Relaxed structures: Sn3Ge5Si4

One point defect at a time was put into Sn3Ge5Si4: Sn-on-Si antisite (next to 1 Ge and 3 Sn); Si vacancy (next to 3 Ge and 1 Si); Ge vacancy (site 3 of 5). The perfect cell has 36 atoms. Its lattice was held, and the atoms relaxed.

Sn3Ge5Si4 (Cm), relaxed in r2SCAN:
{"group": "Cm", "cell": {"a": 15.287, "b": 4.097, "c": 9.803, "beta": 106.07}, "sites": [["Ge", "2a", 0.021, 0.5, 0.1286], ["Ge", "2a", 0.0737, 0, 0.5714], ["Ge", "2a", 0.21, 0, 0.4763], ["Ge", "2a", 0.4067, 0, 0.2673], ["Ge", "2a", 0.4562, 0, 0.8662], ["Si", "2a", 0.2649, 0, 0.0887], ["Si", "2a", 0.3047, 0.5, 0.5371], ["Si", "2a", 0.3715, 0.5, 0.7861], ["Si", "2a", 0.422, 0.5, 0.4106], ["Sn", "2a", 0.0845, 0.5, 0.7376], ["Sn", "2a", 0.1305, 0, 0.2004], ["Sn", "2a", 0.2543, 0.5, 0.9295]]}

Sn3Ge5Si4 (Cm), relaxed in PBEsol:
{"group": "Cm", "cell": {"a": 15.237, "b": 4.09, "c": 9.778, "beta": 106.07}, "sites": [["Ge", "2a", 0.0203, 0.5, 0.129], ["Ge", "2a", 0.0742, 0, 0.5717], ["Ge", "2a", 0.2104, 0, 0.4758], ["Ge", "2a", 0.4062, 0, 0.2683], ["Ge", "2a", 0.4558, 0, 0.8664], ["Si", "2a", 0.2646, 0, 0.0884], ["Si", "2a", 0.3047, 0.5, 0.5363], ["Si", "2a", 0.3717, 0.5, 0.7851], ["Si", "2a", 0.4223, 0.5, 0.411], ["Sn", "2a", 0.0847, 0.5, 0.7383], ["Sn", "2a", 0.13, 0, 0.1998], ["Sn", "2a", 0.2551, 0.5, 0.9297]]}

A neutral Sn-on-Si antisite (next to 1 Ge and 3 Sn) in Sn3Ge5Si4 (Cm), 36-atom cell, relaxed in r2SCAN:
36
Lattice="2.704 0 -9.4228 -7.6437 -6.1448 0.0073 -7.6437 6.1448 0.0073" pbc="T T T"
Sn -9.019 0 -8.765
Sn -1.405 -2.174 -8.649
Sn -1.405 2.174 -8.649
Ge -4.641 -4.105 -8.16
Ge -4.633 0 -8.16
Ge -4.641 4.105 -8.16
Si -3.595 -2.06 -7.373
Si -11.194 0 -7.4
Si -3.595 2.06 -7.373
Sn -6.932 -4.088 -6.934
Sn -6.949 0 -6.946
Sn -6.932 4.088 -6.934
Ge -7.227 -2.053 -5.38
Ge 0.428 0 -5.403
Ge -7.227 2.053 -5.38
Si -10.849 0 -5.052
Si -3.217 -2.044 -5.041
Si -3.217 2.044 -5.041
Ge -9.57 -2.051 -4.48
Ge -1.908 0 -4.518
Ge -9.57 2.051 -4.48
Si -5.358 -2.042 -3.877
Si -12.984 0 -3.856
Si -5.358 2.042 -3.877
Ge -5.603 0 -2.591
Ge -5.472 -4.078 -2.523
Ge -5.472 4.078 -2.523
Sn -1.289 0 -1.962
Sn -9.103 -2.062 -1.88
Sn -9.103 2.062 -1.88
Ge -7.571 -4.068 -1.212
Ge -7.657 0 -1.209
Ge -7.571 4.068 -1.212
Si -11.448 -2.04 -0.828
Sn -3.766 0 -0.811
Si -11.448 2.04 -0.828

A neutral Sn-on-Si antisite (next to 1 Ge and 3 Sn) in Sn3Ge5Si4 (Cm), 36-atom cell, relaxed in PBEsol:
36
Lattice="2.6961 0 -9.3987 -7.6183 -6.1357 0.0082 -7.6183 6.1357 0.0082" pbc="T T T"
Sn -8.989 0 -8.739
Sn -1.408 -2.167 -8.619
Sn -1.408 2.167 -8.619
Ge -4.618 -4.099 -8.145
Ge -4.609 0 -8.14
Ge -4.618 4.099 -8.145
Si -11.157 0 -7.374
Si -3.592 -2.058 -7.342
Si -3.592 2.058 -7.342
Sn -6.899 -4.087 -6.913
Sn -6.917 0 -6.923
Sn -6.899 4.087 -6.913
Ge -7.212 -2.05 -5.368
Ge 0.418 0 -5.384
Ge -7.212 2.05 -5.368
Si -3.212 -2.046 -5.024
Si -10.811 0 -5.033
Si -3.212 2.046 -5.024
Ge -9.543 -2.049 -4.465
Ge -1.917 0 -4.511
Ge -9.543 2.049 -4.465
Si -5.336 -2.041 -3.873
Si -5.336 2.041 -3.873
Si -12.936 0 -3.844
Ge -5.588 0 -2.602
Ge -5.446 -4.072 -2.524
Ge -5.446 4.072 -2.524
Sn -1.279 0 -1.963
Sn -9.071 -2.053 -1.873
Sn -9.071 2.053 -1.873
Ge -7.54 -4.059 -1.216
Ge -7.622 0 -1.208
Ge -7.54 4.059 -1.216
Si -11.406 -2.041 -0.815
Sn -3.754 0 -0.808
Si -11.406 2.041 -0.815

A neutral Si vacancy (next to 3 Ge and 1 Si) in Sn3Ge5Si4 (Cm), 36-atom cell, relaxed in r2SCAN:
35
Lattice="2.704 0 -9.4228 -7.6437 -6.1448 0.0073 -7.6437 6.1448 0.0073" pbc="T T T"
Sn -1.402 -2.039 -8.822
Sn -9.105 -0.005 -8.79
Sn -1.275 2.109 -8.628
Ge -4.687 -0.019 -8.244
Ge -4.703 4.098 -8.208
Ge -4.906 -4.008 -8.063
Si -3.584 -2.052 -7.464
Si -11.351 0.052 -7.452
Si -3.62 2.032 -7.478
Sn -6.988 -0.236 -6.955
Sn -7.008 4.172 -6.949
Sn -7.152 -3.222 -6.276
Ge -7.275 1.955 -5.47
Ge 0.367 0.219 -5.445
Si -3.159 -2.093 -5.127
Si -10.904 -0.084 -5.122
Si -3.336 1.987 -5.115
Ge -9.55 -2.189 -4.742
Ge -9.601 1.964 -4.558
Ge -1.968 -0.007 -4.524
Ge -5.385 -2.163 -4.06
Si -13.044 -0.035 -3.88
Si -5.438 1.998 -3.909
Ge -5.571 -0.039 -2.575
Ge -5.596 4.04 -2.555
Ge -5.567 -4.166 -2.502
Sn -9.172 -2.097 -2.081
Sn -9.148 2.009 -1.954
Sn -1.529 0.005 -1.918
Ge -7.696 -0.068 -1.287
Ge -7.717 -4.086 -1.161
Ge -7.707 4.079 -1.248
Si -11.513 -2.065 -0.887
Si -11.476 2.048 -0.861
Si -3.868 0.058 -0.832

A neutral Si vacancy (next to 3 Ge and 1 Si) in Sn3Ge5Si4 (Cm), 36-atom cell, relaxed in PBEsol:
35
Lattice="2.6961 0 -9.3987 -7.6183 -6.1357 0.0082 -7.6183 6.1357 0.0082" pbc="T T T"
Sn -1.407 -2.039 -8.802
Sn -9.074 -0.005 -8.752
Sn -1.247 2.096 -8.591
Ge -4.67 -0.019 -8.221
Ge -4.677 4.091 -8.189
Ge -4.92 -4.004 -8.038
Si -3.598 2.028 -7.456
Si -3.584 -2.054 -7.441
Si -11.324 0.058 -7.427
Sn -6.961 -0.247 -6.907
Sn -6.983 4.162 -6.939
Sn -7.118 -3.216 -6.239
Ge -7.253 1.959 -5.453
Ge 0.367 0.22 -5.448
Si -3.15 -2.088 -5.113
Si -10.868 -0.086 -5.105
Si -3.32 1.989 -5.1
Ge -9.498 -2.176 -4.748
Ge -1.962 -0.005 -4.519
Ge -9.578 1.961 -4.546
Ge -5.38 -2.149 -4.064
Si -13.001 -0.037 -3.874
Si -5.416 2.002 -3.897
Ge -5.552 -0.038 -2.575
Ge -5.55 -4.156 -2.508
Ge -5.57 4.035 -2.547
Sn -9.144 -2.095 -2.085
Sn -1.524 0.006 -1.915
Sn -9.115 2.005 -1.948
Ge -7.67 -0.073 -1.283
Ge -7.688 -4.08 -1.157
Ge -7.677 4.073 -1.247
Si -11.468 -2.065 -0.871
Si -11.44 2.04 -0.858
Si -3.858 0.059 -0.831

A neutral Ge vacancy (site 3 of 5) in Sn3Ge5Si4 (Cm), 36-atom cell, relaxed in r2SCAN:
35
Lattice="2.704 0 -9.4228 -7.6437 -6.1448 0.0073 -7.6437 6.1448 0.0073" pbc="T T T"
Sn -1.264 -1.922 -8.84
Sn -1.264 1.922 -8.84
Sn -8.96 0 -8.67
Ge -4.572 -4.136 -8.091
Ge -4.607 0 -8.103
Ge -4.572 4.136 -8.091
Si -3.471 -2.012 -7.388
Si -3.471 2.012 -7.388
Si -11.123 0 -7.264
Sn -6.927 -4.177 -6.867
Sn -6.927 4.177 -6.867
Sn -6.903 0 -6.846
Ge -7.278 -2.096 -5.35
Ge -7.278 2.096 -5.35
Ge 0.427 0 -5.146
Si -3.278 -2.127 -4.982
Si -3.278 2.127 -4.982
Si -10.78 0 -4.922
Ge -9.568 -2.059 -4.363
Ge -9.568 2.059 -4.363
Sn -2.065 0 -3.869
Si -5.423 -2.115 -3.813
Si -5.423 2.115 -3.813
Si -12.887 0 -3.747
Ge -5.561 0 -2.511
Ge -5.52 -4.133 -2.389
Ge -5.52 4.133 -2.389
Sn -9.04 -2.243 -1.767
Sn -9.04 2.243 -1.767
Si -3.586 0 -1.175
Ge -7.676 -4.566 -1.131
Ge -7.65 0 -1.147
Ge -7.676 4.566 -1.131
Si -11.422 -2.057 -0.75
Si -11.422 2.057 -0.75

A neutral Ge vacancy (site 3 of 5) in Sn3Ge5Si4 (Cm), 36-atom cell, relaxed in PBEsol:
35
Lattice="2.6961 0 -9.3987 -7.6183 -6.1357 0.0082 -7.6183 6.1357 0.0082" pbc="T T T"
Sn -1.254 -1.907 -8.823
Sn -1.254 1.907 -8.823
Sn -8.938 0 -8.639
Ge -4.547 -4.129 -8.097
Ge -4.58 0 -8.083
Ge -4.547 4.129 -8.097
Si -3.454 -2.011 -7.365
Si -3.454 2.011 -7.365
Si -11.101 0 -7.237
Sn -6.891 -4.174 -6.853
Sn -6.891 4.174 -6.853
Sn -6.874 0 -6.825
Ge -7.257 -2.096 -5.331
Ge -7.257 2.096 -5.331
Ge 0.421 0 -5.129
Si -3.265 -2.118 -4.962
Si -3.265 2.118 -4.962
Si -10.746 0 -4.902
Ge -9.542 -2.059 -4.345
Ge -9.542 2.059 -4.345
Si -5.403 -2.111 -3.797
Sn -2.041 0 -3.833
Si -5.403 2.111 -3.797
Si -12.843 0 -3.732
Ge -5.51 0 -2.493
Ge -5.527 -4.127 -2.379
Ge -5.527 4.127 -2.379
Sn -9.008 -2.243 -1.754
Sn -9.008 2.243 -1.754
Ge -7.703 -4.613 -1.152
Si -3.493 0 -1.183
Ge -7.703 4.613 -1.152
Ge -7.613 0 -1.145
Si -11.394 -2.052 -0.746
Si -11.394 2.052 -0.746
